Relaxed structures: LaFeO3

The crystal structure of LaFeO3 at 3 GPa was changed from R-3c to Imma or Pm-3m. The composition was held, and the atoms and the lattice relaxed at 3 GPa within each structure's symmetry.

LaFeO3 (Imma), at 3 GPa, spin-polarized, relaxed in PBEsol (VASP):
{"group": "Imma", "cell": {"a": 5.353, "b": 7.567, "c": 5.43}, "sites": [["Fe", "4b", 0, 0, 0.5], ["La", "4e", 0, 0.25, 0.9976], ["O", "4e", 0, 0.25, 0.4434], ["O", "8g", 0.25, 0.0296, 0.75]]}

LaFeO3 (Pm-3m), at 3 GPa, spin-polarized, relaxed in PBEsol (VASP):
{"group": "Pm-3m", "cell": {"a": 3.788}, "sites": [["Fe", "1a", 0, 0, 0], ["La", "1b", 0.5, 0.5, 0.5], ["O", "3d", 0, 0, 0.5]]}
